Relaxed structures: LaYAl2O6

One point defect at a time was put into LaYAl2O6: La vacancy; Y vacancy. The perfect cell has 40 atoms. Its lattice was held, and the atoms relaxed.

A neutral La vacancy in LaYAl2O6 (R32), 40-atom cell, spin-polarized, relaxed in PBE (VASP):
{"group": "R32", "cell": {"a": 10.725, "c": 13.0}, "sites": [["Al", "6c", 0, 0, 0.2565], ["Al", "18f", 0.0074, 0.5051, 0.2495], ["La", "9e", 0, 0.5002, 0.5], ["O", "9d", 0, 0.2879, 0], ["O", "9d", 0, 0.7858, 0], ["O", "9e", 0, 0.2313, 0.5], ["O", "9e", 0, 0.7238, 0.5], ["O", "18f", 0.0496, 0.8773, 0.6727], ["O", "18f", 0.0593, 0.1669, 0.1651], ["Y", "3a", 0, 0, 0], ["Y", "9d", 0, 0.5016, 0]]}

A neutral Y vacancy in LaYAl2O6 (R32), 40-atom cell, spin-polarized, relaxed in PBE (VASP):
{"group": "R32", "cell": {"a": 10.725, "c": 13.0}, "sites": [["Al", "6c", 0, 0, 0.2464], ["Al", "18f", 0.0043, 0.5007, 0.7501], ["La", "3b", 0, 0, 0.5], ["La", "9e", 0, 0.4994, 0.5], ["O", "9d", 0, 0.2841, 0], ["O", "9d", 0, 0.7645, 0], ["O", "9e", 0, 0.226, 0.5], ["O", "9e", 0, 0.7283, 0.5], ["O", "18f", 0.0508, 0.8852, 0.6641], ["O", "18f", 0.0658, 0.1757, 0.1765], ["Y", "9d", 0, 0.502, 0]]}
